Relaxed structures: TiMoAl6

One point defect at a time was put into TiMoAl6: Al vacancy (next to 8 Al, 2 Mo and 2 Ti); Mo-on-Al antisite (next to 8 Al, 2 Mo and 2 Ti); Mo-on-Al antisite (next to 8 Al, 1 Mo and 3 Ti). The perfect cell has 24 atoms. Its lattice was held, and the atoms relaxed.

A neutral Al vacancy (next to 8 Al, 2 Mo and 2 Ti) in TiMoAl6 (C2/m), 24-atom cell, relaxed in r2SCAN (VASP):
23
Lattice="4.6163 -5.6634 -0.0215 -4.6163 -5.6634 0.0215 3.1008 0 -6.9634" pbc="T T T"
Ti 3.093 -7.566 -6.949
Ti 3.093 -3.76 -6.949
Al 0.385 -7.555 -6.075
Al 4.987 -5.663 -6.105
Al 0.385 -3.772 -6.075
Al 2.293 -9.456 -5.215
Al 2.297 -5.663 -5.212
Al 2.293 -1.87 -5.215
Al 4.232 -7.548 -4.354
Al 4.232 -3.779 -4.354
Al -0.321 -5.663 -4.283
Mo 1.573 -7.589 -3.526
Mo 1.573 -3.737 -3.526
Mo -3.052 -5.663 -3.447
Al -1.087 -7.529 -2.579
Al 3.398 -5.663 -2.623
Al -1.087 -3.797 -2.579
Al 0.809 -9.412 -1.752
Al 0.809 -1.914 -1.752
Al 2.668 -7.531 -0.917
Al -1.889 -5.663 -0.861
Al 2.668 -3.796 -0.917
Ti 4.605 -5.663 -0.046

A neutral Al vacancy (next to 8 Al, 2 Mo and 2 Ti) in TiMoAl6 (C2/m), 24-atom cell, relaxed in PBEsol (VASP):
23
Lattice="4.6161 -5.6553 -0.0185 -4.6161 -5.6553 0.0185 3.0962 0 -6.9521" pbc="T T T"
Ti 3.088 -7.557 -6.936
Ti 3.088 -3.754 -6.936
Al 0.381 -7.543 -6.068
Al 4.977 -5.655 -6.102
Al 0.381 -3.768 -6.068
Al 2.295 -9.444 -5.208
Al 2.297 -5.655 -5.206
Al 2.295 -1.866 -5.208
Al 4.23 -7.536 -4.345
Al -0.319 -5.655 -4.27
Al 4.23 -3.775 -4.345
Mo 1.569 -7.577 -3.52
Mo 1.569 -3.734 -3.52
Mo -3.052 -5.655 -3.444
Al -1.083 -7.516 -2.573
Al 3.388 -5.655 -2.617
Al -1.083 -3.795 -2.573
Al 0.803 -9.402 -1.748
Al 0.803 -1.908 -1.748
Al 2.661 -7.518 -0.917
Al -1.881 -5.655 -0.861
Al 2.661 -3.793 -0.917
Ti 4.603 -5.655 -0.044

A neutral Mo-on-Al antisite (next to 8 Al, 2 Mo and 2 Ti) in TiMoAl6 (C2/m), 24-atom cell, relaxed in r2SCAN (VASP):
24
Lattice="4.6163 -5.6634 -0.0215 -4.6163 -5.6634 0.0215 3.1008 0 -6.9634" pbc="T T T"
Ti 3.088 -7.542 -6.952
Ti 3.088 -3.784 -6.952
Al 0.394 -7.548 -6.077
Al 4.957 -5.663 -6.11
Al 0.394 -3.779 -6.077
Al 2.294 -9.473 -5.241
Al 2.271 -5.663 -5.159
Al 2.294 -1.854 -5.241
Al 4.228 -7.553 -4.366
Al 4.228 -3.774 -4.366
Al -0.366 -5.663 -4.319
Mo 1.563 -7.651 -3.488
Mo 6.15 -5.663 -3.514
Mo 1.563 -3.676 -3.488
Al -1.107 -7.539 -2.591
Al 3.474 -5.663 -2.627
Al -1.107 -3.788 -2.591
Mo 0.832 -5.663 -1.782
Al 0.808 -9.458 -1.735
Al 0.808 -1.869 -1.735
Al 2.689 -7.554 -0.896
Al -1.866 -5.663 -0.85
Al 2.689 -3.773 -0.896
Ti -4.608 -5.663 0.013

A neutral Mo-on-Al antisite (next to 8 Al, 2 Mo and 2 Ti) in TiMoAl6 (C2/m), 24-atom cell, relaxed in PBEsol (VASP):
24
Lattice="4.6161 -5.6553 -0.0185 -4.6161 -5.6553 0.0185 3.0962 0 -6.9521" pbc="T T T"
Ti 3.087 -7.527 -6.948
Ti 3.087 -3.783 -6.948
Al 0.392 -7.537 -6.069
Al 4.951 -5.655 -6.106
Al 0.392 -3.774 -6.069
Al 2.294 -9.457 -5.233
Al 2.294 -1.853 -5.233
Al 2.27 -5.655 -5.144
Al 4.224 -7.539 -4.358
Al 4.224 -3.771 -4.358
Al -0.364 -5.655 -4.309
Mo 1.557 -7.645 -3.474
Mo 6.15 -5.655 -3.508
Mo 1.557 -3.666 -3.474
Al -1.105 -7.528 -2.587
Al 3.462 -5.655 -2.62
Al -1.105 -3.783 -2.587
Mo 0.829 -5.655 -1.788
Al 0.802 -9.452 -1.733
Al 0.802 -1.859 -1.733
Al 2.685 -7.541 -0.895
Al 2.685 -3.769 -0.895
Al -1.859 -5.655 -0.849
Ti -4.606 -5.655 0.012

A neutral Mo-on-Al antisite (next to 8 Al, 1 Mo and 3 Ti) in TiMoAl6 (C2/m), 24-atom cell, relaxed in r2SCAN (VASP):
24
Lattice="4.6163 -5.6634 -0.0215 -4.6163 -5.6634 0.0215 3.1008 0 -6.9634" pbc="T T T"
Ti -1.509 -5.663 -6.92
Al 0.382 -7.553 -6.066
Al 5.009 -5.663 -6.087
Al 0.382 -3.774 -6.066
Al 2.247 -5.663 -5.25
Al 2.29 -9.426 -5.221
Al 2.29 -1.901 -5.221
Al 4.231 -7.543 -4.352
Al 4.231 -3.784 -4.352
Al -0.379 -5.663 -4.327
Mo 6.148 -5.663 -3.566
Mo 1.563 -7.551 -3.476
Mo 1.563 -3.776 -3.476
Al -1.122 -7.548 -2.598
Al 3.473 -5.663 -2.637
Al -1.122 -3.778 -2.598
Al 0.88 -9.488 -1.728
Al 0.743 -5.663 -1.748
Al 0.88 -1.839 -1.728
Al 2.711 -7.517 -0.908
Al 2.711 -3.809 -0.908
Mo -1.851 -5.663 -0.825
Ti -0.046 -7.534 -0.01
Ti -0.046 -3.793 -0.01

A neutral Mo-on-Al antisite (next to 8 Al, 1 Mo and 3 Ti) in TiMoAl6 (C2/m), 24-atom cell, relaxed in PBEsol (VASP):
24
Lattice="4.6161 -5.6553 -0.0185 -4.6161 -5.6553 0.0185 3.0962 0 -6.9521" pbc="T T T"
Ti -1.512 -5.655 -6.909
Al 0.38 -7.538 -6.063
Al 5.005 -5.655 -6.074
Al 0.38 -3.773 -6.063
Al 2.291 -9.411 -5.213
Al 2.246 -5.655 -5.245
Al 2.291 -1.9 -5.213
Al 4.228 -7.535 -4.343
Al -0.38 -5.655 -4.321
Al 4.228 -3.776 -4.343
Mo 6.149 -5.655 -3.555
Mo 1.562 -7.539 -3.469
Mo 1.562 -3.771 -3.469
Al -1.125 -7.535 -2.592
Al 3.472 -5.655 -2.634
Al -1.125 -3.776 -2.592
Al 0.878 -9.477 -1.722
Al 0.734 -5.655 -1.745
Al 0.878 -1.834 -1.722
Al 2.709 -7.503 -0.905
Al 2.709 -3.808 -0.905
Mo -1.85 -5.655 -0.827
Ti -0.051 -7.52 -0.012
Ti -0.051 -3.791 -0.012
